Nb5C2 (C2/c)

The starting structure is a calculated one from the Alexandria database (agm005532123).

Method
r2SCAN: meta-GGA DFT (our DFT code), gave the structure
HSE06: hybrid DFT (our DFT code), at the r2SCAN geometry
PBEsol: plane-wave DFT (our DFT code), relaxed for itself
PET-OMAD-S: machine-learned potential, relaxed for itself

Computing times, on virtual CPUs of a shared AMD EPYC server
Method | k-points | One run
r2SCAN (our DFT code) | 6×6×6 | 97 s on 2 CPUs
r2SCAN (VASP) | 6×6×6 | not given
PBEsol (our DFT code) | 6×6×6 | 70 s on 1 CPU
r2SCAN+SOC (our DFT code) | 6×6×6 | 3 min on 6 CPUs
TASK (VASP) | 6×6×6 | not given
HSE06 (our DFT code) | 6×6×6 | 2.1 min on 8 CPUs
PET-OMAD-S | n/a | under 1 s on 1 CPU
One run is the wall time to compute the 14-atom cell from scratch, at fixed geometry with those k-points, plus any analysis of its bands, orbitals and charges, which differs between methods.

The formation energy's elemental references include diamond-cubic C. HSE06 tends to make a metal's bands too wide and its moments too large, so a GGA is often nearer to measurement. The density of states is a broadened average over interpolated bands, and can be 20% or more from the value at the Fermi level itself.

Structure
Monoclinic, C2/c (No. 15), with a = 13.882 Å, b = 5.477 Å, c = 5.718 Å, β = 107.6°
C 8f (0.1502, 0.252, 0.289)
Nb 4e (0, 0.103, 1/4), 8f (0.3981, 0.096, 0.081), 8f (0.2005, 0.094, 0.653)

Properties
Formation energy (eV/atom): r2SCAN gives −0.452, PBEsol gives −0.404, PET-OMAD-S gives −0.403
Volume per atom (Å³): r2SCAN gives 14.80, PBEsol gives 14.45, PET-OMAD-S gives 14.52
Bulk modulus (GPa): PBEsol gives 226, PET-OMAD-S gives 195
Density of states within 0.4 eV of E_F (states/eV per atom): r2SCAN gives 0.59, HSE06 gives 0.45, PBEsol gives 0.64
Shear modulus (GPa): PBEsol gives 77, PET-OMAD-S gives 47
Debye temperature from elasticity (K): PBEsol gives 425, PET-OMAD-S gives 335
Highest phonon at Γ (cm⁻¹): PBEsol gives 675, PET-OMAD-S gives 650

It has no band gap in r2SCAN, and the states at the Fermi level are mainly Nb d. It has none in HSE06 either.

Stability
At 0 K, PBEsol finds no imaginary vibration at the zone centre.